Computed properties of Ca3PbS4 (P4/mmm)

This crystal was derived from Ca3GeS4 (Pmm2) by replacing Ge by Pb.

Method
HSE06: hybrid DFT (our DFT code), gave the structure
r2SCAN: meta-GGA DFT (our DFT code), relaxed for itself
PET-OMat-S: machine-learned potential, relaxed for itself
mBJ: DFT with a model potential (VASP), at the HSE06 geometry

Computing times, on virtual CPUs of a shared AMD EPYC server
Method | k-points | One run
HSE06 (our DFT code) | 7×3×7 | 43 s on 4 CPUs
HSE06 (VASP) | 4×2×4 | not given
r2SCAN (our DFT code) | 7×3×7 | 39 s on 1 CPU
mBJ (VASP) | 7×3×7 | not given
TASK (GPAW) | 7×3×7 | not given
HISS (our DFT code) | 4×2×4 | 50 s on 1 CPU
PET-OMat-S | n/a | under 1 s on 1 CPU
One run is the wall time to compute the 8-atom cell from scratch, at fixed geometry with those k-points, plus any analysis of its bands, orbitals and charges, which differs between methods. Semilocal runs correct the energies, forces and stresses of HSE06 (VASP) for a coarse k-mesh, and a single run's time leaves them out.

Spin-orbit coupling is left out of the properties listed below, though the crystal holds Pb. The formation energy's elemental references include the S8 molecule.

Structure
The crystal is tetragonal (P4/mmm). Its primitive cell in POSCAR format:
Ca3PbS4
1.0
4.0871 0 0
0 11.5567 0
0 0 4.0871
S Ca Pb
4 3 1
Direct
0.5 0 0.4887
0.5 0.5 0.4887
0 0.244 0.9887
0 0.756 0.9887
0 0 0.9887
0.5 0.2473 0.4887
0.5 0.7527 0.4887
0 0.5 0.9887

Ca has 6 S at 2.82 to 2.92 Å; Pb has 6 S at 2.89 to 2.96 Å.

Properties
Band gap (eV): HSE06 gives 1.68, r2SCAN gives 1.49, mBJ gives 1.84
Formation energy (eV/atom): HSE06 gives −1.875, r2SCAN gives −2.016, PET-OMat-S gives −1.739
Volume per atom (Å³): HSE06 gives 24.13, r2SCAN gives 24.13, PET-OMat-S gives 24.43
Bulk modulus (GPa): PET-OMat-S gives 55
Harmonic-mean electron mass (m_e): r2SCAN gives 0.205, mBJ gives 0.245
Harmonic-mean hole mass (m_e): r2SCAN gives 0.19, mBJ gives 0.23
Shear modulus (GPa): PET-OMat-S gives 35

In HSE06 the gap is nearly direct; the valence edge is mainly S p and Pb s; the conduction edge is mainly Pb p and S s. Local-orbital LDA in the program CP2K disagrees on the band gap, giving 0.92 eV.

Stability
At 0 K, PBEsol in our DFT code finds no imaginary vibration at the zone centre.